Crystal record: Sr3CaAu (Pm-3m)

The starting structure is a calculated one from the Alexandria database (agm002442501).

Our DFT code relaxed the cell in r2SCAN, with our DFT code's soft PAW datasets, plane waves to 500 eV, Gaussian smearing of 0.1 eV. A copy was also relaxed with PBEsol (our DFT code).

Computing times, on virtual CPUs of a shared AMD EPYC server
Method | k-points | One run
r2SCAN (our DFT code) | 7×7×7 | 42 s on 1 CPU
PBEsol (our DFT code) | 7×7×7 | 23 s on 1 CPU
rSCAN (GPAW) | 7×7×7 | not given
HSE06 (our DFT code) | 6×6×6 | 52 s on 6 CPUs
One run is the wall time to compute the 5-atom cell from scratch, at fixed geometry with those k-points, plus any analysis of its bands, orbitals and charges, which differs between methods.

The plasma energy is the unscreened one, from the bands' slopes on the Fermi surface, which was sampled on a fine grid of its own, and not on the k-mesh. It is not the plasmon's energy, which is shifted by transitions between bands. Among metals that have been measured, Drude fits to optical data mostly come within 10% of such values for simple and noble metals. They are up to about 40% lower for transition metals and their compounds, and lower still for strongly correlated ones. Spin-orbit coupling can matter with Au: in tests on metals with 5d elements, it lowered the plasma energy by 5% typically and 17% at most. The resistivity is only the part that phonons cause in a perfect, ordered crystal, by the Boltzmann equation with harmonic phonons and no thermal expansion. In tests, half of 74 compounds measured 1.1 to 2 times r2SCAN's value, or 1.2 to 2.1 times PBEsol's, in part from their defects. A quarter measured more, carbides often several times as much, and a few about a third less than was computed. Spin-orbit coupling is left out, and can matter with Au: in tests with Ta, W, Re, Ir and Pt, leaving it out put the resistivity 4 to 36% low.

data_Sr3CaAu
_symmetry_space_group_name_H-M 'Pm-3m'
_symmetry_Int_Tables_number 221
_cell_length_a 6.147
_cell_length_b 6.147
_cell_length_c 6.147
_cell_angle_alpha 90
_cell_angle_beta 90
_cell_angle_gamma 90
loop_
_atom_site_label
_atom_site_fract_x
_atom_site_fract_y
_atom_site_fract_z
Ca1 0 0 0
Sr1 0 0.5 0.5
Au1 0.5 0.5 0.5

Method | Formation energy (eV/atom) | Volume per atom (Å³) | Resistivity from phonons at 300 K (mean over directions), in μΩ cm | Drude plasma energy (mean over directions), in eV
r2SCAN | −0.328 | 46.45 | 20.8 | 3.16
PBEsol | −0.281 | 44.21 | 18.0 | 2.90

It has no band gap in r2SCAN. It has none in HSE06 either. M11-L in the program VASP has no result, as it failed a test of convergence.

At 0 K, r2SCAN finds no imaginary vibration in a supercell of 40 atoms.